Relaxed structures: BeZnTe2

The Be and Zn atoms of BeZnTe2 were arranged in different patterns on the sites that they share. All patterns used one cell of 16 atoms with 8 of these sites, and the atoms and the lattice relaxed.

BeZnTe2 (Pna21), relaxed in PBEsol (GPAW):
{"group": "Pna2_1", "cell": {"a": 7.096, "b": 8.23, "c": 6.772}, "sites": [["Be", "4a", 0.0788, 0.6258, 0.0018], ["Te", "4a", 0.071, 0.6131, 0.6414], ["Te", "4a", 0.0955, 0.1369, 0.614], ["Zn", "4a", 0.0863, 0.1241, 0.0002]]}

BeZnTe2 (Pna21), relaxed in r2SCAN (VASP):
{"group": "Pna2_1", "cell": {"a": 7.166, "b": 8.306, "c": 6.842}, "sites": [["Be", "4a", 0.0789, 0.6256, 0.0021], ["Te", "4a", 0.0704, 0.6134, 0.6416], ["Te", "4a", 0.0951, 0.1367, 0.6141], ["Zn", "4a", 0.0877, 0.124, 0.9997]]}

BeZnTe2 (Pm), Pm order with 58% unlike pairs, relaxed in r2SCAN (VASP):
{"group": "Pm", "cell": {"a": 6.845, "b": 8.301, "c": 7.184, "beta": 90.0}, "sites": [["Be", "1a", 0.0041, 0, 0.0715], ["Be", "1b", 0.5023, 0.5, 0.4146], ["Be", "2c", 0.5033, 0.2504, 0.9145], ["Te", "1a", 0.1172, 0, 0.3915], ["Te", "1a", 0.6403, 0, 0.0584], ["Te", "1b", 0.1449, 0.5, 0.4155], ["Te", "1b", 0.6133, 0.5, 0.0831], ["Te", "2c", 0.1416, 0.2383, 0.9199], ["Te", "2c", 0.6158, 0.2615, 0.5872], ["Zn", "1a", 0.502, 0, 0.4049], ["Zn", "1b", 0.9994, 0.5, 0.0787], ["Zn", "2c", 0.9991, 0.2491, 0.5818]]}

BeZnTe2 (Pm), Pm order with 50% unlike pairs, relaxed in PBEsol (GPAW):
{"group": "Pm", "cell": {"a": 6.771, "b": 8.234, "c": 7.115, "beta": 90.0}, "sites": [["Be", "1b", 0.0043, 0.5, 0.5839], ["Be", "1b", 0.5047, 0.5, 0.9114], ["Be", "2c", 0.0035, 0.2592, 0.0766], ["Te", "1a", 0.1142, 0, 0.9348], ["Te", "1a", 0.618, 0, 0.573], ["Te", "1b", 0.1382, 0.5, 0.9079], ["Te", "1b", 0.6435, 0.5, 0.5992], ["Te", "2c", 0.1151, 0.2643, 0.4046], ["Te", "2c", 0.6414, 0.2643, 0.0691], ["Zn", "1a", 0.0021, 0, 0.5804], ["Zn", "1a", 0.4993, 0, 0.9187], ["Zn", "2c", 0.4995, 0.2608, 0.4075]]}

BeZnTe2 (Pm), Pm order with 50% unlike pairs, relaxed in r2SCAN (VASP):
{"group": "Pm", "cell": {"a": 6.839, "b": 8.313, "c": 7.182, "beta": 90.02}, "sites": [["Be", "1a", 0.4938, 0, 0.9112], ["Be", "1a", 0.9956, 0, 0.5831], ["Be", "2c", 0.9968, 0.2409, 0.0769], ["Te", "1a", 0.3565, 0, 0.5986], ["Te", "1a", 0.8615, 0, 0.9077], ["Te", "1b", 0.3821, 0.5, 0.5729], ["Te", "1b", 0.8856, 0.5, 0.9344], ["Te", "2c", 0.3588, 0.236, 0.0695], ["Te", "2c", 0.8846, 0.236, 0.4047], ["Zn", "1b", 0.5013, 0.5, 0.9179], ["Zn", "1b", 0.999, 0.5, 0.5808], ["Zn", "2c", 0.5006, 0.2395, 0.4081]]}

BeZnTe2 (Cm), relaxed in PBEsol (GPAW):
{"group": "Cm", "cell": {"a": 7.116, "b": 4.113, "c": 6.8, "beta": 90.0}, "sites": [["Be", "2a", 0.3303, 0, 0.0035], ["Te", "2a", 0.1637, 0.5, 0.1143], ["Te", "2a", 0.3301, 0, 0.6452], ["Zn", "2a", 0.1635, 0.5, 0.4978]]}
